Relaxed structures: In5BN4P2

In In5BN4P2, one In atom in 15 (site 1 of 5) was replaced by Si, Ge or Sn. All runs used one cell of 36 atoms, in which the atoms and the lattice relaxed.

In5BN4P2 (P3m1), relaxed in PBEsol (Quantum ESPRESSO):
{"group": "P3m1", "cell": {"a": 3.525, "c": 18.077}, "sites": [["B", "1b", "1/3", "2/3", 0.6365], ["In", "1b", "1/3", "2/3", 0.3511], ["In", "1b", "1/3", "2/3", 0.9755], ["In", "1c", "2/3", "1/3", 0.1929], ["In", "1c", "2/3", "1/3", 0.5091], ["In", "1c", "2/3", "1/3", 0.816], ["N", "1b", "1/3", "2/3", 0.2313], ["N", "1b", "1/3", "2/3", 0.5512], ["N", "1b", "1/3", "2/3", 0.8591], ["N", "1c", "2/3", "1/3", 0.3904], ["P", "1c", "2/3", "1/3", 0.0511], ["P", "1c", "2/3", "1/3", 0.6758]]}

Si substituting for In (site 1 of 5) in In5BN4P2 (P3m1), 1 in 15, relaxed in PBEsol (Quantum ESPRESSO):
{"group": "P31m", "cell": {"a": 6.091, "c": 17.8}, "sites": [["B", "3c", 0, 0.6648, 0.3586], ["In", "1a", 0, 0, 0.4896], ["In", "1a", 0, 0, 0.8044], ["In", "2b", "1/3", "2/3", 0.1813], ["In", "2b", "1/3", "2/3", 0.4881], ["In", "2b", "1/3", "2/3", 0.814], ["In", "3c", 0, 0.6638, 0.6495], ["In", "3c", 0, 0.6846, 0.0267], ["N", "1a", 0, 0, 0.6101], ["N", "2b", "1/3", "2/3", 0.608], ["N", "3c", 0, 0.6613, 0.7705], ["N", "3c", 0, 0.6695, 0.4451], ["N", "3c", 0, 0.7205, 0.1483], ["P", "1a", 0, 0, 0.3134], ["P", "1a", 0, 0, 0.9434], ["P", "2b", "1/3", "2/3", 0.3214], ["P", "2b", "1/3", "2/3", 0.9588], ["Si", "1a", 0, 0, 0.18]]}

Ge substituting for In (site 1 of 5) in In5BN4P2 (P3m1), 1 in 15, relaxed in PBEsol (Quantum ESPRESSO):
{"group": "P31m", "cell": {"a": 6.107, "c": 17.871}, "sites": [["B", "3c", 0, 0.3365, 0.3603], ["Ge", "1a", 0, 0, 0.1825], ["In", "1a", 0, 0, 0.4904], ["In", "1a", 0, 0, 0.8049], ["In", "2b", "1/3", "2/3", 0.1816], ["In", "2b", "1/3", "2/3", 0.4891], ["In", "2b", "1/3", "2/3", 0.8127], ["In", "3c", 0, 0.319, 0.0245], ["In", "3c", 0, 0.3357, 0.6496], ["N", "1a", 0, 0, 0.6102], ["N", "2b", "1/3", "2/3", 0.6085], ["N", "3c", 0, 0.2964, 0.1458], ["N", "3c", 0, 0.3312, 0.4462], ["N", "3c", 0, 0.3376, 0.77], ["P", "1a", 0, 0, 0.318], ["P", "1a", 0, 0, 0.944], ["P", "2b", "1/3", "2/3", 0.3222], ["P", "2b", "1/3", "2/3", 0.9562]]}

Sn substituting for In (site 1 of 5) in In5BN4P2 (P3m1), 1 in 15, relaxed in PBEsol (Quantum ESPRESSO):
{"group": "P31m", "cell": {"a": 6.144, "c": 17.969}, "sites": [["B", "3c", 0, 0.6632, 0.3634], ["In", "1a", 0, 0, 0.4915], ["In", "1a", 0, 0, 0.8073], ["In", "2b", "1/3", "2/3", 0.1824], ["In", "2b", "1/3", "2/3", 0.4911], ["In", "2b", "1/3", "2/3", 0.8095], ["In", "3c", 0, 0.6659, 0.6498], ["In", "3c", 0, 0.6706, 0.021], ["N", "1a", 0, 0, 0.6104], ["N", "2b", "1/3", "2/3", 0.61], ["N", "3c", 0, 0.6655, 0.7695], ["N", "3c", 0, 0.6669, 0.4486], ["N", "3c", 0, 0.6761, 0.1413], ["P", "1a", 0, 0, 0.3247], ["P", "1a", 0, 0, 0.9474], ["P", "2b", "1/3", "2/3", 0.3239], ["P", "2b", "1/3", "2/3", 0.951], ["Sn", "1a", 0, 0, 0.1821]]}
